Relaxed structures: Pt3TeSSe4

One point defect at a time was put into Pt3TeSSe4: S vacancy; Te-on-Se antisite (site 4 of 4). The perfect cell has 36 atoms. Its lattice was held, and the atoms relaxed.

Pt3TeSSe4 (P3m1), relaxed in rVV10:
{"group": "P3m1", "cell": {"a": 3.848, "c": 15.469}, "sites": [["Pt", "1b", "1/3", "2/3", 0.3262], ["Pt", "1b", "1/3", "2/3", 0.6831], ["Pt", "1b", "1/3", "2/3", 0.9965], ["S", "1c", "2/3", "1/3", 0.7615], ["Se", "1a", 0, 0, 0.2413], ["Se", "1a", 0, 0, 0.9122], ["Se", "1c", "2/3", "1/3", 0.0807], ["Se", "1c", "2/3", "1/3", 0.4106], ["Te", "1a", 0, 0, 0.5879]]}

A neutral S vacancy in Pt3TeSSe4 (P3m1), 36-atom cell, relaxed in r2SCAN+D3(BJ):
{"group": "P3m1", "cell": {"a": 7.509, "c": 15.583}, "sites": [["Pt", "1b", "1/3", "2/3", 0.3272], ["Pt", "1b", "1/3", "2/3", 0.6869], ["Pt", "1b", "1/3", "2/3", 0.9946], ["Pt", "3d", 0.3332, 0.1666, 0.3257], ["Pt", "3d", 0.3333, 0.1667, 0.9966], ["Pt", "3d", 0.3541, 0.177, 0.6816], ["S", "3d", 0.5035, 0.0069, 0.7604], ["Se", "1a", 0, 0, 0.079], ["Se", "1a", 0, 0, 0.4081], ["Se", "1c", "2/3", "1/3", 0.243], ["Se", "1c", "2/3", "1/3", 0.9146], ["Se", "3d", 0.0018, 0.5009, 0.0776], ["Se", "3d", 0.165, 0.33, 0.9131], ["Se", "3d", 0.1673, 0.3347, 0.2439], ["Se", "3d", 0.5014, 0.0029, 0.4092], ["Te", "1c", "2/3", "1/3", 0.5726], ["Te", "3d", 0.1644, 0.3289, 0.5961]]}

A neutral S vacancy in Pt3TeSSe4 (P3m1), 36-atom cell, relaxed in rVV10:
{"group": "P3m1", "cell": {"a": 7.696, "c": 15.469}, "sites": [["Pt", "1c", "2/3", "1/3", 0.3272], ["Pt", "1c", "2/3", "1/3", 0.6859], ["Pt", "1c", "2/3", "1/3", 0.9956], ["Pt", "3d", 0.1571, 0.3143, 0.6809], ["Pt", "3d", 0.1667, 0.3334, 0.9972], ["Pt", "3d", 0.1668, 0.3336, 0.3261], ["S", "3d", 0.3257, 0.1628, 0.761], ["Se", "1a", 0, 0, 0.2412], ["Se", "1a", 0, 0, 0.9133], ["Se", "1b", "1/3", "2/3", 0.0816], ["Se", "1b", "1/3", "2/3", 0.4107], ["Se", "3d", 0.003, 0.5015, 0.9118], ["Se", "3d", 0.3304, 0.1652, 0.4116], ["Se", "3d", 0.3346, 0.1673, 0.0803], ["Se", "3d", 0.5004, 0.0008, 0.2421], ["Te", "1a", 0, 0, 0.5691], ["Te", "3d", 0.0049, 0.5024, 0.5938]]}

A neutral Te-on-Se antisite (site 4 of 4) in Pt3TeSSe4 (P3m1), 36-atom cell, relaxed in r2SCAN+D3(BJ):
{"group": "P3m1", "cell": {"a": 7.509, "c": 15.583}, "sites": [["Pt", "1c", "2/3", "1/3", 0.3245], ["Pt", "1c", "2/3", "1/3", 0.6846], ["Pt", "1c", "2/3", "1/3", 0.9966], ["Pt", "3d", 0.1666, 0.3332, 0.324], ["Pt", "3d", 0.1668, 0.3336, 0.6851], ["Pt", "3d", 0.1688, 0.3377, 0.9974], ["S", "1b", "1/3", "2/3", 0.7619], ["S", "3d", 0.334, 0.167, 0.7614], ["Se", "1a", 0, 0, 0.2415], ["Se", "1b", "1/3", "2/3", 0.0858], ["Se", "1b", "1/3", "2/3", 0.4063], ["Se", "3d", 0.0016, 0.5008, 0.9152], ["Se", "3d", 0.3326, 0.1663, 0.0783], ["Se", "3d", 0.3329, 0.1664, 0.4067], ["Se", "3d", 0.5002, 0.0004, 0.2417], ["Te", "1a", 0, 0, 0.5914], ["Te", "1a", 0, 0, 0.9042], ["Te", "3d", 0.0007, 0.5004, 0.5913]]}

A neutral Te-on-Se antisite (site 4 of 4) in Pt3TeSSe4 (P3m1), 36-atom cell, relaxed in rVV10:
{"group": "P3m1", "cell": {"a": 7.696, "c": 15.469}, "sites": [["Pt", "1a", 0, 0, 0.3271], ["Pt", "1a", 0, 0, 0.6806], ["Pt", "1a", 0, 0, 0.9979], ["Pt", "3d", 0.0001, 0.5001, 0.3267], ["Pt", "3d", 0.5002, 0.0004, 0.681], ["Pt", "3d", 0.5021, 0.0043, 0.999], ["S", "1c", "2/3", "1/3", 0.7598], ["S", "3d", 0.1662, 0.3323, 0.7592], ["Se", "1b", "1/3", "2/3", 0.2418], ["Se", "1c", "2/3", "1/3", 0.0891], ["Se", "1c", "2/3", "1/3", 0.411], ["Se", "3d", 0.1668, 0.3336, 0.4111], ["Se", "3d", 0.1669, 0.3338, 0.0819], ["Se", "3d", 0.3332, 0.1666, 0.2421], ["Se", "3d", 0.335, 0.1675, 0.9144], ["Te", "1b", "1/3", "2/3", 0.5858], ["Te", "1b", "1/3", "2/3", 0.9038], ["Te", "3d", 0.3339, 0.1669, 0.5857]]}
